Relaxed structures: ZnO

Films of ZnO with (110) faces were cut to different thicknesses. Each has the bulk's composition, and bare surfaces. The in-plane lattice was held at the bulk's, and all atoms relaxed.

The (110) surface of ZnO (F-43m), 4.9 Å film, relaxed in PBE (VASP):
6
Lattice="4.6288 0 0 0 3.2731 0 0 0 16.2664" pbc="T T F"
O 1.253 0 6.495
Zn 2.147 1.637 6.695
Zn 0.059 0 8.133
O 3.556 1.637 8.133
Zn 2.147 1.637 9.571
O 1.253 0 9.772

The (110) surface of ZnO (F-43m), 6.5 Å film, relaxed in PBE (VASP):
8
Lattice="4.6288 0 0 0 3.2731 0 0 0 17.8996" pbc="T T F"
O 1.245 0 6.486
Zn 2.133 1.637 6.751
Zn 0.034 0 8.052
O 3.531 1.637 8.145
O 1.217 0 9.754
Zn 2.348 1.637 9.848
Zn 4.448 0 11.148
O 3.56 1.637 11.413

The (110) surface of ZnO (F-43m), 8.2 Å film, relaxed in PBE (VASP):
10
Lattice="4.6288 0 0 0 3.2731 0 0 0 19.5328" pbc="T T F"
O 1.228 0 6.49
Zn 2.118 1.637 6.728
Zn 0.037 0 8.087
O 3.525 1.637 8.124
O 1.192 0 9.766
Zn 2.35 1.637 9.766
Zn 0.037 0 11.446
O 3.525 1.637 11.409
Zn 2.118 1.637 12.804
O 1.228 0 13.043

The (110) surface of ZnO (F-43m), 9.8 Å film, relaxed in PBE (VASP):
12
Lattice="4.6288 0 0 0 3.2731 0 0 0 21.166" pbc="T T F"
O 1.222 0 6.485
Zn 2.11 1.637 6.735
Zn 0.023 0 8.071
O 3.516 1.637 8.13
O 1.192 0 9.748
Zn 2.351 1.637 9.794
Zn 0.036 0 11.372
O 3.507 1.637 11.418
O 1.201 0 13.036
Zn 2.338 1.637 13.095
Zn 4.425 0 14.431
O 3.537 1.637 14.681
